Relaxed structures: CaSc2Pt3

Films of CaSc2Pt3 were cut with (110) or (101) faces. Each has the bulk's composition, and bare surfaces. Indices refer to the conventional cell of the ordered crystal (P4/mmm). The in-plane lattice was held at the bulk's, and all atoms relaxed.

The (110) surface of CaSc2Pt3 (P4/mmm), 9.2 Å film, relaxed in r2SCAN:
24
Lattice="10.28 0 0 0 4.6895 0 0 0 19.9206" pbc="T T F"
Ca 0 2.345 6.187
Sc 3.526 2.345 6.468
Sc 6.754 2.345 6.468
Pt 2.06 0 6.634
Pt 8.22 0 6.634
Pt 5.14 0 6.723
Pt 1.995 2.345 8.686
Pt 8.285 2.345 8.686
Ca 0 0 8.756
Sc 3.468 0 8.845
Sc 6.812 0 8.845
Pt 5.14 2.345 8.767
Sc 3.468 2.345 11.075
Sc 6.812 2.345 11.075
Pt 1.995 0 11.234
Pt 5.14 0 11.154
Pt 8.285 0 11.234
Ca 0 2.345 11.164
Pt 5.14 2.345 13.197
Pt 2.06 2.345 13.286
Pt 8.22 2.345 13.286
Sc 3.526 0 13.452
Sc 6.754 0 13.452
Ca 0 0 13.734

The (110) surface of CaSc2Pt3 (P4/mmm), 9.2 Å film, relaxed in PBEsol:
24
Lattice="10.2116 0 0 0 4.6509 0 0 0 19.9206" pbc="T T F"
Ca 0 2.325 6.219
Sc 3.5 2.325 6.486
Sc 6.711 2.325 6.486
Pt 2.048 0 6.672
Pt 5.106 0 6.748
Pt 8.164 0 6.672
Pt 1.981 2.325 8.692
Pt 8.23 2.325 8.692
Ca 0 0 8.773
Pt 5.106 2.325 8.768
Sc 3.447 0 8.861
Sc 6.765 0 8.861
Ca 0 2.325 11.147
Sc 3.447 2.325 11.06
Sc 6.765 2.325 11.06
Pt 1.981 0 11.229
Pt 5.106 0 11.152
Pt 8.23 0 11.229
Pt 2.048 2.325 13.249
Pt 5.106 2.325 13.173
Pt 8.164 2.325 13.249
Sc 3.5 0 13.435
Sc 6.711 0 13.435
Ca 0 0 13.702

The (101) surface of CaSc2Pt3 (P4/mmm), 12.4 Å film, relaxed in r2SCAN:
24
Lattice="10.8013 0 0 0 3.316 0 0 0 24.4384" pbc="T T F"
Sc 6.282 0 6.595
Pt 1.616 1.658 6.784
Ca 10.027 0 7.295
Pt 4.526 1.658 7.719
Pt 7.517 1.658 8.244
Sc 2.409 0 8.578
Sc 5.604 0 9.646
Pt 0.471 1.658 9.683
Ca 8.867 0 10.559
Pt 3.467 1.658 10.714
Pt 6.484 1.658 11.646
Sc 1.347 0 11.697
Sc 4.561 0 12.741
Pt 10.225 1.658 12.793
Pt 2.441 1.658 13.724
Ca 7.842 0 13.879
Sc 0.304 0 14.792
Pt 5.436 1.658 14.755
Sc 3.498 0 15.86
Pt 9.191 1.658 16.195
Pt 1.381 1.658 16.719
Ca 6.682 0 17.143
Pt 4.291 1.658 17.655
Sc 10.427 0 17.843

The (101) surface of CaSc2Pt3 (P4/mmm), 12.4 Å film, relaxed in PBEsol:
24
Lattice="10.7279 0 0 0 3.2887 0 0 0 24.4384" pbc="T T F"
Sc 6.232 0 6.627
Pt 1.617 1.644 6.843
Ca 9.957 0 7.339
Pt 4.48 1.644 7.739
Pt 7.445 1.644 8.29
Sc 2.396 0 8.632
Sc 5.561 0 9.661
Pt 0.456 1.644 9.698
Ca 8.801 0 10.571
Pt 3.444 1.644 10.734
Sc 1.331 0 11.703
Pt 6.444 1.644 11.655
Sc 4.536 0 12.735
Pt 10.151 1.644 12.784
Pt 2.423 1.644 13.705
Ca 7.794 0 13.868
Pt 5.411 1.644 14.741
Sc 0.307 0 14.778
Sc 3.472 0 15.807
Pt 9.151 1.644 16.149
Pt 1.387 1.644 16.7
Ca 6.638 0 17.1
Pt 4.251 1.644 17.596
Sc 10.364 0 17.812
